Zr8FeNiCo2 (P4212)

Zr8FeNiCo2 was derived from Zr4FeCo (I422) by making a 2 + 2 superlattice of Fe and Ni (001) planes.

We optimised the atoms and lattice with plane-wave r2SCAN in VASP, keeping the symmetry. For comparison we relaxed it with PBEsol (VASP) and the machine-learned potential MACE-MPA-0.

Computing times, on virtual CPUs of a shared AMD EPYC server
Method | k-points | One run
r2SCAN (VASP) | 6×6×3 | not given
r2SCAN (GPAW) | 6×6×3 | 1.7 h on 8 CPUs
PBEsol (VASP) | 6×6×3 | not given
MACE-MPA-0 | n/a | under 1 s on 1 CPU
One run is the wall time to compute the 24-atom cell from scratch, at fixed geometry with those k-points, plus any analysis of its bands, orbitals and charges, which differs between methods.

The properties listed below are for a state with no moment on Co, Fe or Ni. The density of states is a broadened average over interpolated bands, and can be 20% or more from the value at the Fermi level itself.

data_Zr8FeNiCo2
_symmetry_space_group_name_H-M 'P4212'
_symmetry_Int_Tables_number 90
_cell_length_a 6.309
_cell_length_b 6.309
_cell_length_c 11.11
_cell_angle_alpha 90
_cell_angle_beta 90
_cell_angle_gamma 90
loop_
_atom_site_label
_atom_site_fract_x
_atom_site_fract_y
_atom_site_fract_z
Ni1 0 0.5 0.1256
Fe1 0.5 0 0.3762
Co1 0.5 0 0.1183
Co2 0 0.5 0.369
Zr1 0.1707 0.1707 0
Zr2 0.178 0.178 0.5
Zr3 0.3291 0.3225 0.2493

Formation energy (eV/atom): r2SCAN gives −0.162, PBEsol gives −0.274, MACE-MPA-0 gives −0.247
Volume per atom (Å³): r2SCAN gives 18.42, PBEsol gives 17.70, MACE-MPA-0 gives 18.59
Bulk modulus (GPa): MACE-MPA-0 gives 119
Density of states within 0.4 eV of E_F (states/eV per atom): r2SCAN gives 1.04, PBEsol gives 1.20

It has no band gap in r2SCAN.

At 0 K, MACE-MPA-0 finds no imaginary vibration at the zone centre.